Relaxed structures: BiSbSTe2

In BiSbSTe2, a fraction x of the Te atoms was replaced by Se. Every composition used one cell of 10 atoms with 4 of these sites, and the atoms and the lattice relaxed.

Bi2Sb2S2Te3Se (Cm), relaxed in r2SCAN+D3(BJ) (doubtful: two programs disagree under rVV10):
{"group": "Cm", "cell": {"a": 20.247, "b": 4.15, "c": 7.203, "beta": 97.91}, "sites": [["Bi", "2a", 0.0954, 0, 0.7127], ["Bi", "2a", 0.4104, 0, 0.8204], ["S", "2a", 0.0035, 0, 0.9913], ["S", "2a", 0.3313, 0, 0.1112], ["Sb", "2a", 0.0951, 0.5, 0.194], ["Sb", "2a", 0.3954, 0.5, 0.2851], ["Se", "2a", 0.1661, 0, 0.3825], ["Te", "2a", 0.1887, 0.5, 0.9156], ["Te", "2a", 0.3187, 0.5, 0.5966], ["Te", "2a", 0.4953, 0, 0.4906]]}

Bi2Sb2S2Te3Se (Cm), relaxed in rVV10 (doubtful: two programs disagree under rVV10):
{"group": "Cm", "cell": {"a": 20.041, "b": 4.245, "c": 7.371, "beta": 98.12}, "sites": [["Bi", "2a", 0.0932, 0.5, 0.1807], ["Bi", "2a", 0.4013, 0.5, 0.2852], ["S", "2a", 0.1725, 0.5, 0.8929], ["S", "2a", 0.4968, 0.5, 0.0079], ["Sb", "2a", 0.1057, 0, 0.717], ["Sb", "2a", 0.4035, 0, 0.8033], ["Se", "2a", 0.329, 0.5, 0.6149], ["Te", "2a", 0.005, 0.5, 0.5093], ["Te", "2a", 0.1862, 0, 0.406], ["Te", "2a", 0.3067, 0, 0.0827]]}

BiSbSTeSe (Cm), relaxed in r2SCAN+D3(BJ):
{"group": "Cm", "cell": {"a": 20.033, "b": 4.116, "c": 7.169, "beta": 95.43}, "sites": [["Bi", "2a", 0.0881, 0, 0.6982], ["Bi", "2a", 0.4123, 0, 0.8208], ["S", "2a", 0.0006, 0, 0.9927], ["S", "2a", 0.3387, 0, 0.1339], ["Sb", "2a", 0.0931, 0.5, 0.1785], ["Sb", "2a", 0.4026, 0.5, 0.3029], ["Se", "2a", 0.1695, 0.5, 0.8906], ["Se", "2a", 0.4974, 0, 0.5022], ["Te", "2a", 0.1782, 0, 0.3665], ["Te", "2a", 0.3193, 0.5, 0.6137]]}

BiSbSTeSe (Cm), relaxed in rVV10:
{"group": "Cm", "cell": {"a": 19.837, "b": 4.206, "c": 7.312, "beta": 95.73}, "sites": [["Bi", "2a", 0.0916, 0, 0.6997], ["Bi", "2a", 0.4094, 0, 0.8205], ["S", "2a", 0.0002, 0, 0.9954], ["S", "2a", 0.3342, 0, 0.1289], ["Sb", "2a", 0.0942, 0.5, 0.1804], ["Sb", "2a", 0.401, 0.5, 0.2992], ["Se", "2a", 0.1747, 0.5, 0.893], ["Se", "2a", 0.4974, 0, 0.5002], ["Te", "2a", 0.1823, 0, 0.3695], ["Te", "2a", 0.3149, 0.5, 0.6132]]}

Bi2Sb2S2TeSe3 (Cm), relaxed in r2SCAN+D3(BJ):
{"group": "Cm", "cell": {"a": 19.712, "b": 4.079, "c": 7.109, "beta": 96.71}, "sites": [["Bi", "2a", 0.0887, 0, 0.7045], ["Bi", "2a", 0.4088, 0, 0.8101], ["S", "2a", 0.3326, 0, 0.1256], ["S", "2a", 0.4971, 0.5, 0.9897], ["Sb", "2a", 0.0964, 0.5, 0.1859], ["Sb", "2a", 0.398, 0.5, 0.301], ["Se", "2a", 0.1736, 0.5, 0.9002], ["Se", "2a", 0.3257, 0.5, 0.5993], ["Se", "2a", 0.4967, 0, 0.5016], ["Te", "2a", 0.1824, 0, 0.3821]]}

Bi2Sb2S2TeSe3 (Cm), relaxed in rVV10:
{"group": "Cm", "cell": {"a": 19.483, "b": 4.17, "c": 7.239, "beta": 96.9}, "sites": [["Bi", "2a", 0.0928, 0, 0.7057], ["Bi", "2a", 0.4055, 0, 0.8105], ["S", "2a", 0.328, 0, 0.1202], ["S", "2a", 0.4964, 0.5, 0.9937], ["Sb", "2a", 0.0974, 0.5, 0.187], ["Sb", "2a", 0.3967, 0.5, 0.2979], ["Se", "2a", 0.1792, 0.5, 0.9008], ["Se", "2a", 0.3206, 0.5, 0.6013], ["Se", "2a", 0.4967, 0, 0.4987], ["Te", "2a", 0.1868, 0, 0.3842]]}

BiSbSSe2 (Cm), relaxed in r2SCAN+D3(BJ):
{"group": "Cm", "cell": {"a": 19.345, "b": 4.027, "c": 7.052, "beta": 96.66}, "sites": [["Bi", "2a", 0.0931, 0, 0.7035], ["Bi", "2a", 0.4077, 0, 0.8086], ["S", "2a", 0.0003, 0, 0.9893], ["S", "2a", 0.3285, 0, 0.125], ["Sb", "2a", 0.0999, 0.5, 0.1908], ["Sb", "2a", 0.3957, 0.5, 0.301], ["Se", "2a", 0.1757, 0, 0.3765], ["Se", "2a", 0.1798, 0.5, 0.9052], ["Se", "2a", 0.3216, 0.5, 0.5982], ["Se", "2a", 0.4977, 0, 0.5019]]}

BiSbSSe2 (Cm), relaxed in rVV10:
{"group": "Cm", "cell": {"a": 19.145, "b": 4.12, "c": 7.178, "beta": 97.0}, "sites": [["Bi", "2a", 0.0959, 0.5, 0.1916], ["Bi", "2a", 0.4032, 0.5, 0.2954], ["S", "2a", 0.0001, 0, 0.007], ["S", "2a", 0.1759, 0.5, 0.8807], ["Sb", "2a", 0.1055, 0, 0.7019], ["Sb", "2a", 0.399, 0, 0.8071], ["Se", "2a", 0.0024, 0.5, 0.5009], ["Se", "2a", 0.1835, 0, 0.4017], ["Se", "2a", 0.315, 0, 0.0945], ["Se", "2a", 0.3195, 0.5, 0.6191]]}
